Relaxed structures: NbW2Mo4

A uniaxial stress strained NbW2Mo4 along [001]. Positive strain is tensile. Indices refer to the conventional cell of the ordered crystal (C2/m). The atoms and the rest of the lattice relaxed, so that the only stress is the imposed one.

NbW2Mo4 (C2/m), relaxed in PBEsol (VASP):
{"group": "C2/m", "cell": {"a": 18.145, "b": 4.463, "c": 2.732, "beta": 95.76}, "sites": [["Mo", "4i", 0.0726, 0.5, 0.7143], ["Mo", "4i", 0.144, 0, 0.4364], ["Nb", "2a", 0, 0, 0], ["W", "4i", 0.2148, 0.5, 0.1462]]}

NbW2Mo4 (C2/m), -1.6% uniaxial strain along [001], relaxed in r2SCAN (VASP):
{"group": "C2/m", "cell": {"a": 18.362, "b": 4.516, "c": 2.708, "beta": 95.62}, "sites": [["Mo", "4i", 0.0729, 0.5, 0.7137], ["Mo", "4i", 0.1443, 0, 0.4377], ["Nb", "2a", 0, 0, 0], ["W", "4i", 0.215, 0.5, 0.1468]]}

NbW2Mo4 (C2/m), -1.6% uniaxial strain along [001], relaxed in PBEsol (VASP):
{"group": "C2/m", "cell": {"a": 18.235, "b": 4.485, "c": 2.688, "beta": 95.63}, "sites": [["Mo", "4i", 0.0726, 0.5, 0.7141], ["Mo", "4i", 0.144, 0, 0.4368], ["Nb", "2a", 0, 0, 0], ["W", "4i", 0.2148, 0.5, 0.1466]]}

NbW2Mo4 (C2/m), -0.8% uniaxial strain along [001], relaxed in r2SCAN (VASP):
{"group": "C2/m", "cell": {"a": 18.313, "b": 4.505, "c": 2.73, "beta": 95.69}, "sites": [["Mo", "4i", 0.0729, 0.5, 0.7138], ["Mo", "4i", 0.1442, 0, 0.4375], ["Nb", "2a", 0, 0, 0], ["W", "4i", 0.215, 0.5, 0.1466]]}

NbW2Mo4 (C2/m), -0.8% uniaxial strain along [001], relaxed in PBEsol (VASP):
{"group": "C2/m", "cell": {"a": 18.189, "b": 4.474, "c": 2.71, "beta": 95.7}, "sites": [["Mo", "4i", 0.0726, 0.5, 0.7142], ["Mo", "4i", 0.144, 0, 0.4366], ["Nb", "2a", 0, 0, 0], ["W", "4i", 0.2148, 0.5, 0.1464]]}

NbW2Mo4 (C2/m), +0.8% uniaxial strain along [001], relaxed in r2SCAN (VASP):
{"group": "C2/m", "cell": {"a": 18.223, "b": 4.483, "c": 2.774, "beta": 95.79}, "sites": [["Mo", "4i", 0.0728, 0.5, 0.7139], ["Mo", "4i", 0.1442, 0, 0.4371], ["Nb", "2a", 0, 0, 0], ["W", "4i", 0.215, 0.5, 0.1462]]}

NbW2Mo4 (C2/m), +0.8% uniaxial strain along [001], relaxed in PBEsol (VASP):
{"group": "C2/m", "cell": {"a": 18.102, "b": 4.452, "c": 2.754, "beta": 95.82}, "sites": [["Mo", "4i", 0.0726, 0.5, 0.7144], ["Mo", "4i", 0.144, 0, 0.4363], ["Nb", "2a", 0, 0, 0], ["W", "4i", 0.2148, 0.5, 0.146]]}

NbW2Mo4 (C2/m), +1.6% uniaxial strain along [001], relaxed in r2SCAN (VASP):
{"group": "C2/m", "cell": {"a": 18.18, "b": 4.471, "c": 2.796, "beta": 95.85}, "sites": [["Mo", "4i", 0.0728, 0.5, 0.7139], ["Mo", "4i", 0.1442, 0, 0.4369], ["Nb", "2a", 0, 0, 0], ["W", "4i", 0.215, 0.5, 0.1459]]}

NbW2Mo4 (C2/m), +1.6% uniaxial strain along [001], relaxed in PBEsol (VASP):
{"group": "C2/m", "cell": {"a": 18.059, "b": 4.441, "c": 2.776, "beta": 95.88}, "sites": [["Mo", "4i", 0.0726, 0.5, 0.7145], ["Mo", "4i", 0.144, 0, 0.4361], ["Nb", "2a", 0, 0, 0], ["W", "4i", 0.2148, 0.5, 0.1459]]}

NbW2Mo4 (C2/m), +1.6% uniaxial strain along [001], other dimensions held, relaxed in r2SCAN (VASP):
{"group": "C2/m", "cell": {"a": 18.27, "b": 4.494, "c": 2.796, "beta": 95.83}, "sites": [["Mo", "4i", 0.0729, 0.5, 0.7139], ["Mo", "4i", 0.1443, 0, 0.4373], ["Nb", "2a", 0, 0, 0], ["W", "4i", 0.215, 0.5, 0.146]]}

NbW2Mo4 (C2/m), +1.6% uniaxial strain along [001], other dimensions held, relaxed in PBEsol (VASP):
{"group": "C2/m", "cell": {"a": 18.148, "b": 4.463, "c": 2.776, "beta": 95.86}, "sites": [["Mo", "4i", 0.0727, 0.5, 0.7145], ["Mo", "4i", 0.1441, 0, 0.4365], ["Nb", "2a", 0, 0, 0], ["W", "4i", 0.2149, 0.5, 0.1459]]}
